Relaxed structures: VCo4Ni3Si4

One point defect at a time was put into VCo4Ni3Si4: Ni-on-Si antisite (site 1 of 4); Si-on-Ni antisite (site 3 of 3). The perfect cell has 24 atoms. Its lattice was held, and the atoms relaxed.

A neutral Si-on-Ni antisite (site 3 of 3) in VCo4Ni3Si4 (Pm), 24-atom cell, relaxed in PBEsol:
24
Lattice="-4.9183 -3.651 0.1576 4.9183 -3.651 -0.1576 -0.2206 3.651 7.1693" pbc="T T T"
Ni -0.833 -1.825 0.434
Ni -0.789 -5.476 0.509
Si 1.511 -5.476 0.498
Si 1.509 -1.825 0.78
Co 2.673 -3.732 1.502
Co -2.245 -3.57 1.66
Co 0.285 -3.766 2.114
Co 0.285 0.115 2.114
Si 3.888 -1.825 2.569
Si -0.731 -1.825 2.695
Ni 1.661 -1.825 3.028
Si -3.227 -1.825 3.112
V -1.723 -3.622 4.139
V -1.723 -0.029 4.139
Si 0.736 -3.559 4.404
Si 0.736 -0.092 4.404
Co -0.582 1.825 5.16
Co -0.592 -1.825 5.277
Co -3.057 -1.825 5.427
Co 1.968 -1.825 5.492
Si 3.1 0.046 6.426
Si -1.818 -0.046 6.584
Ni 0.62 0.081 6.704
Ni -4.298 -0.081 6.862
